Li6AsSb (P-6m2)

The starting structure is a calculated one from the Open Quantum Materials Database.

Method
VASP relaxed the cell in HSE06, with PBE PAW potentials (Li_sv, As, Sb_GW), a 520 eV cutoff, Gaussian smearing of 0.02 eV, 25% exact exchange screened at 0.2 1/Å. A copy was also relaxed with r2SCAN (VASP), the machine-learned potential PET-OMat-S and TM (VASP).

Computing times, on virtual CPUs of a shared AMD EPYC server
Method | k-points | One run
HSE06 (VASP) | 6×6×3 | 8.1 min on 8 CPUs
r2SCAN (VASP) | 6×6×3 | 75 s on 1 CPU
TM (VASP) | 6×6×3 | 15 min on 1 CPU
HSE12s (VASP) | 4×4×2 | 3.8 min on 2 CPUs
PET-OMat-S | n/a | under 1 s on 1 CPU
One run is the wall time to compute the 8-atom cell from scratch, at fixed geometry with those k-points, plus any analysis of its bands, orbitals and charges, which differs between methods. Semilocal runs correct the energies, forces and stresses of HSE12s (VASP) for a coarse k-mesh, and a single run's time leaves them out.

Spin-orbit coupling is left out of the properties listed below, though the crystal holds Sb. TM is Tao and Mo's meta-GGA, which comes from an expansion of the density matrix. TM typically makes a semiconductor's gap 1.0 eV too narrow.

Structure
The crystal is hexagonal (P-6m2). Its primitive cell in extended XYZ format, in Å:
8
Lattice="4.5062 0 0 -2.2531 3.9025 0 0 0 8.0231" pbc="T T T"
Li 0 0 0
Li 0 0 4.012
Li 0 2.602 2.754
Li 0 2.602 5.27
Li 2.253 1.301 1.382
Li 2.253 1.301 6.641
As 2.253 1.301 4.012
Sb 0 2.602 0

Properties
Band gap (eV): HSE06 gives 0.89, r2SCAN gives 0.77, TM gives 0.36
Formation energy (eV/atom): HSE06 gives −0.753, r2SCAN gives −0.787, PET-OMat-S gives −0.664, TM gives −0.658
Volume per atom (Å³): HSE06 gives 17.64, r2SCAN gives 17.78, PET-OMat-S gives 17.96, TM gives 17.21
Bulk modulus (GPa): PET-OMat-S gives 31
Harmonic-mean electron mass (m_e): r2SCAN gives 0.293, TM gives 0.283
Harmonic-mean hole mass (m_e): r2SCAN gives 0.44, TM gives 0.43

In HSE06 the gap is indirect; the valence edge is mainly Sb p; the conduction edge is mainly Li p and Sb d.

Stability
At 0 K, PBEsol in the program VASP finds it unstable, with imaginary vibration at the zone centre (down to 39i cm⁻¹).